Computed properties of Cs2K2Mg4SbAs3 (I4mm)

Cs2K2Mg4SbAs3 was derived from CsKMg2Sb2 (P4mm) by replacing 75% of the Sb by As in an ordered pattern.

Method
The geometry is from HSE06 (our DFT code, 420 eV cutoff) under symmetry constraints. Values from r2SCAN (our DFT code) and the machine-learned potential PET-MAD-S 1.6 follow a separate relaxation.

Computing times, on virtual CPUs of a shared AMD EPYC server
Method | k-points | One run
HSE06 (our DFT code) | 3×3×3 | 74 s on 2 CPUs
r2SCAN (our DFT code) | 4×4×4 | 58 s on 1 CPU
mBJ (VASP) | 4×4×4 | not given
PET-MAD-S 1.6 | n/a | under 1 s on 1 CPU
One run is the wall time to compute the 12-atom cell from scratch, at fixed geometry with those k-points, plus any analysis of its bands, orbitals and charges, which differs between methods. Semilocal runs correct the energies, forces and stresses of HSE06 (our DFT code) for a coarse k-mesh, and a single run's time leaves them out.

Spin-orbit coupling is left out of the properties listed below, though the crystal holds Sb. The HSE06 k-mesh is coarse, which can put its gap about 0.05 eV off.

Structure
data_Cs2K2Mg4SbAs3
_symmetry_space_group_name_H-M 'I4mm'
_symmetry_Int_Tables_number 107
_cell_length_a 6.606
_cell_length_b 6.606
_cell_length_c 17.099
_cell_angle_alpha 90
_cell_angle_beta 90
_cell_angle_gamma 90
loop_
_atom_site_label
_atom_site_fract_x
_atom_site_fract_y
_atom_site_fract_z
Mg1 0.2438 0.2438 0.3153
K1 0 0 0.1537
K2 0 0 0.6599
As1 0 0.5 0.2289
As2 0 0 0.3997
Sb1 0 0 0.9096
Cs1 0 0.5 0.0028

Properties
Band gap (eV): HSE06 gives 1.59, r2SCAN gives 1.44
Formation energy (eV/atom): HSE06 gives −0.731, r2SCAN gives −0.796, PET-MAD-S 1.6 gives −0.800
Volume per atom (Å³): HSE06 gives 31.09, r2SCAN gives 30.94, PET-MAD-S 1.6 gives 30.71
Bulk modulus (GPa): HSE06 gives 20, r2SCAN gives 21, PET-MAD-S 1.6 gives 21

In HSE06 the gap is indirect. Local-orbital LDA in the program SIESTA disagrees on the band gap, giving 0.79 eV. mBJ in the program VASP disagrees on the band gap, giving 2.13 eV.

Stability
At 0 K, PBEsol in our DFT code finds no imaginary vibration at the zone centre. Its HSE06 energy of mixing from CsKMg2Sb2 and CsKMg2As2 in the P4mm structure is +12 meV/atom.